Relaxed structures: K2TaNbO6

The crystal structure of K2TaNbO6 was changed from Pmm2 to Fm-3m or P4/mmm. The composition was held, and the atoms and the lattice relaxed within each structure's symmetry.

K2TaNbO6 (Pmm2), relaxed in PBEsol (VASP) (doubtful):
{"group": "Pmm2", "cell": {"a": 3.981, "b": 5.654, "c": 5.659}, "sites": [["K", "1c", 0.5, 0, 0.5178], ["K", "1d", 0.5, 0.5, 0.0158], ["Nb", "1b", 0, 0.5, 0.509], ["O", "1c", 0.5, 0, 0.0286], ["O", "1d", 0.5, 0.5, 0.5268], ["O", "2g", 0, 0.2498, 0.7768], ["O", "2g", 0, 0.2505, 0.2772], ["Ta", "1a", 0, 0, 0.0101]]}

K2TaNbO6 (Pmm2), relaxed in PBE (CP2K):
{"group": "Pmm2", "cell": {"a": 3.997, "b": 5.748, "c": 5.77}, "sites": [["K", "1c", 0.5, 0, 0.5155], ["K", "1d", 0.5, 0.5, 0.0113], ["Nb", "1b", 0, 0.5, 0.4989], ["O", "1c", 0.5, 0, 0.0324], ["O", "1d", 0.5, 0.5, 0.5317], ["O", "2g", 0, 0.2448, 0.7829], ["O", "2g", 0, 0.2523, 0.2798], ["Ta", "1a", 0, 0, 0.0008]]}

K2TaNbO6 (P4/mmm), relaxed in PBE (CP2K):
{"group": "P4/mmm", "cell": {"a": 4.022, "c": 8.047}, "sites": [["K", "2h", 0.5, 0.5, 0.2498], ["Nb", "1b", 0, 0, 0.5], ["O", "2e", 0, 0.5, 0.5], ["O", "2f", 0, 0.5, 0], ["O", "2g", 0, 0, 0.2483], ["Ta", "1a", 0, 0, 0]]}
